Computed properties of Cu2AuCl3 (P-3m1)

Cu2AuCl3 was modelled from Ag2AuCl3 (P-3m1; itself made from AgCl by substitution) by replacing Ag by Cu.

We optimised the atoms and lattice with plane-wave PBEsol in VASP, keeping the symmetry. For comparison we relaxed it with the machine-learned potential SevenNet-l3i5.

Computing times, on virtual CPUs of a shared server
Method | k-points | One run
PBEsol (VASP) | 11×11×4 | not given
r2SCAN (GPAW) | 11×11×4 | 1.9 min on 8 CPUs
SevenNet-l3i5 | n/a | under 1 s on 1 CPU
One run is the wall time to compute the 6-atom cell from scratch, at fixed geometry with those k-points, plus any analysis of its bands, orbitals and charges, which differs between methods.

The cell's proportions changed by 30% as it relaxed. A machine-learned potential finds that this structure, once disturbed, distorts and gains at least 217 meV per atom. The density of states is a broadened average over interpolated bands, and can be 20% or more from the value at the Fermi level itself. The orbitals' densities at the program's own Fermi level add up to more than the PBEsol density of states. Two such values in three are over 10% too low, and some by half.

The crystal is trigonal (P-3m1). Its primitive cell in POSCAR format:
Cu2AuCl3
1.0
3.387 0 0
-1.6935 2.9332 0
0 0 10.2586
Cl Cu Au
3 2 1
Direct
0.6667 0.3333 0.7906
0.3333 0.6667 0.2094
0 0 0.5
0.3333 0.6667 0.6576
0.6667 0.3333 0.3424
0 0 0

At 0 K, SevenNet-l3i5 finds it unstable, with imaginary vibration at the zone centre (down to 84i cm⁻¹).

Formation energy (eV/atom): PBEsol gives −0.135, SevenNet-l3i5 gives −0.160
Volume per atom (Å³): PBEsol gives 16.99, SevenNet-l3i5 gives 18.67
Density of states at E_F (states/eV per atom): PBEsol gives 0.20

It has no band gap in PBEsol, and the states at the Fermi level are mainly Cu d. Local-orbital PBE in the program SIESTA has no result, as it relaxes the parent to another structure.